Relaxed structures: GaAl5P4As2

One point defect at a time was put into GaAl5P4As2: As vacancy (next to 2 Al and 2 Ga); Ga-on-As antisite (next to 2 Al and 2 Ga). The perfect cell has 36 atoms. Its lattice was held, and the atoms relaxed.

GaAl5P4As2 (Cm), relaxed in r2SCAN (VASP):
{"group": "Cm", "cell": {"a": 14.52, "b": 3.908, "c": 9.327, "beta": 105.78}, "sites": [["Al", "2a", 0.0564, 0.5, 0.1188], ["Al", "2a", 0.1137, 0.5, 0.7257], ["Al", "2a", 0.2259, 0, 0.4401], ["Al", "2a", 0.2778, 0, 0.055], ["Al", "2a", 0.442, 0.5, 0.3863], ["As", "2a", 0.0991, 0, 0.5671], ["As", "2a", 0.4852, 0, 0.8492], ["Ga", "2a", 0.3837, 0.5, 0.775], ["P", "2a", 0.1536, 0, 0.1798], ["P", "2a", 0.2637, 0.5, 0.9052], ["P", "2a", 0.3197, 0.5, 0.5117], ["P", "2a", 0.4293, 0, 0.2362]]}

GaAl5P4As2 (Cm), relaxed in PBEsol (VASP):
{"group": "Cm", "cell": {"a": 14.51, "b": 3.908, "c": 9.32, "beta": 105.74}, "sites": [["Al", "2a", 0.0564, 0.5, 0.1193], ["Al", "2a", 0.1137, 0.5, 0.7257], ["Al", "2a", 0.2263, 0, 0.4396], ["Al", "2a", 0.2779, 0, 0.0546], ["Al", "2a", 0.4418, 0.5, 0.3864], ["As", "2a", 0.0992, 0, 0.5666], ["As", "2a", 0.4848, 0, 0.8493], ["Ga", "2a", 0.3836, 0.5, 0.7752], ["P", "2a", 0.1536, 0, 0.1794], ["P", "2a", 0.2639, 0.5, 0.905], ["P", "2a", 0.3199, 0.5, 0.5125], ["P", "2a", 0.429, 0, 0.2364]]}

A neutral As vacancy (next to 2 Al and 2 Ga) in GaAl5P4As2 (Cm), 36-atom cell, spin-polarized, relaxed in r2SCAN (VASP):
35
Lattice="-2.5271 0 8.9783 7.2599 -5.8617 -0.0081 7.2599 5.8617 -0.0081" pbc="T T T"
Al 11.142 -1.954 0.463
Al 3.913 0.032 0.478
Al 11.173 1.922 0.47
Al 7.774 -3.905 1.039
Al 7.774 -0.003 1.039
Al 7.842 3.908 0.986
P 9.029 -1.954 1.586
P 1.782 0.012 1.606
P 9.041 1.942 1.598
P 5.682 3.908 2.041
P 5.638 -3.901 2.112
P 5.638 -0.007 2.112
Al 12.691 -0.008 3.421
Al 5.431 1.962 3.429
Al 5.422 -1.954 3.467
Al 9.416 -1.954 3.919
Al 2.132 -0.008 3.992
Al 9.392 1.962 3.984
P 3.331 -1.954 4.603
P 10.609 -0.021 4.581
P 3.349 1.975 4.589
As 7.256 -1.954 5.073
As -0.064 -0.031 5.141
As 7.196 1.984 5.133
Al 7.092 -3.892 6.523
Al 7.092 -0.016 6.523
Al 6.884 3.908 6.623
Ga 3.574 -1.954 6.966
Ga 11.034 -0.245 6.963
Ga 3.774 2.199 6.971
As 4.888 -3.964 7.604
As 4.888 0.056 7.604
P 1.466 -1.954 8.134
P 8.871 -0.03 8.087
P 1.611 1.984 8.096

A neutral As vacancy (next to 2 Al and 2 Ga) in GaAl5P4As2 (Cm), 36-atom cell, spin-polarized, relaxed in PBEsol (VASP):
35
Lattice="-2.522 0 8.9721 7.2548 -5.8626 -0.0054 7.2548 5.8626 -0.0054" pbc="T T T"
Al 11.157 -1.954 0.46
Al 3.913 0.029 0.469
Al 11.168 1.925 0.464
Al 7.842 3.908 0.936
Al 7.776 -3.899 1.054
Al 7.776 -0.01 1.054
P 9.046 -1.954 1.59
P 1.78 0.012 1.603
P 9.035 1.942 1.598
P 5.696 3.908 2.035
P 5.634 -3.896 2.11
P 5.634 -0.012 2.11
Al 12.695 -0.005 3.42
Al 5.44 1.959 3.426
Al 5.417 -1.954 3.468
Al 9.437 -1.954 3.922
Al 2.113 -0.017 3.996
Al 9.367 1.971 3.991
P 3.325 -1.954 4.601
P 10.613 -0.011 4.59
P 3.359 1.965 4.595
As 7.268 -1.954 5.057
As -0.079 -0.06 5.167
As 7.176 2.014 5.161
Al 7.112 -3.889 6.514
Al 7.112 -0.019 6.514
Al 6.679 3.908 6.7
Ga 3.517 -1.954 6.957
Ga 11.074 -0.198 6.957
Ga 3.819 2.152 6.963
As 4.898 -3.921 7.606
As 4.898 0.013 7.606
P 1.401 -1.954 8.108
P 8.907 -0.031 8.073
P 1.653 1.986 8.078

A neutral Ga-on-As antisite (next to 2 Al and 2 Ga) in GaAl5P4As2 (Cm), 36-atom cell, spin-polarized, relaxed in r2SCAN (VASP):
36
Lattice="-2.5271 0 8.9783 7.2599 -5.8617 -0.0081 7.2599 5.8617 -0.0081" pbc="T T T"
Al 11.141 -1.954 0.471
Al 3.918 0.001 0.507
Al 11.178 1.953 0.499
Al 7.776 -3.925 1.045
Al 7.776 0.018 1.045
Al 7.843 3.908 1.115
P 9.011 -1.954 1.573
P 1.801 0.008 1.624
P 9.061 1.946 1.616
P 5.652 -3.922 2.133
P 5.652 0.014 2.133
P 5.648 3.908 2.088
Al 5.449 -1.954 3.463
Al 12.705 -0.021 3.461
Al 5.445 1.975 3.469
Al 9.393 -1.954 3.906
Al 9.431 1.959 3.945
Al 2.171 -0.005 3.953
P 10.588 -0.01 4.543
P 3.362 -1.954 4.597
P 3.328 1.964 4.551
As 7.254 -1.954 5.1
As 0.014 -0.022 5.096
As 7.274 1.976 5.088
Al 7.048 -3.931 6.499
Al 7.048 0.023 6.499
Al 7.185 3.908 6.577
Ga 10.765 -0.078 6.905
Ga 3.505 2.032 6.913
Ga 3.664 -1.954 6.958
As 4.876 -3.989 7.601
As 4.876 0.081 7.601
Ga 4.945 3.908 7.591
P 8.745 0.012 8.119
P 1.485 1.942 8.127
P 1.638 -1.954 8.163

A neutral Ga-on-As antisite (next to 2 Al and 2 Ga) in GaAl5P4As2 (Cm), 36-atom cell, spin-polarized, relaxed in PBEsol (VASP):
36
Lattice="-2.522 0 8.9721 7.2548 -5.8626 -0.0054 7.2548 5.8626 -0.0054" pbc="T T T"
Al 11.121 -1.954 0.48
Al 3.912 -0.013 0.495
Al 11.167 1.967 0.49
Al 7.766 -3.926 1.053
Al 7.766 0.017 1.053
Al 7.784 3.908 1.123
P 8.998 -1.954 1.584
P 1.792 -0.002 1.604
P 9.047 1.957 1.598
P 5.637 -3.924 2.132
P 5.637 0.016 2.132
P 5.616 3.908 2.109
Al 5.452 -1.954 3.459
Al 12.699 -0.017 3.474
Al 5.445 1.971 3.48
Al 9.399 -1.954 3.915
Al 2.195 0 3.938
Al 9.45 1.955 3.932
P 3.37 -1.954 4.595
P 10.595 -0.017 4.575
P 3.34 1.971 4.581
As 7.255 -1.954 5.102
As 0.043 -0.014 5.07
As 7.298 1.968 5.065
Al 7.044 -3.939 6.494
Al 7.044 0.031 6.494
Al 7.178 3.908 6.542
Ga 3.67 -1.954 6.948
Ga 10.752 -0.087 6.945
Ga 3.497 2.041 6.951
As 4.87 -3.996 7.6
As 4.87 0.088 7.6
Ga 4.989 3.908 7.564
P 1.646 -1.954 8.133
P 8.73 0.013 8.126
P 1.475 1.942 8.131
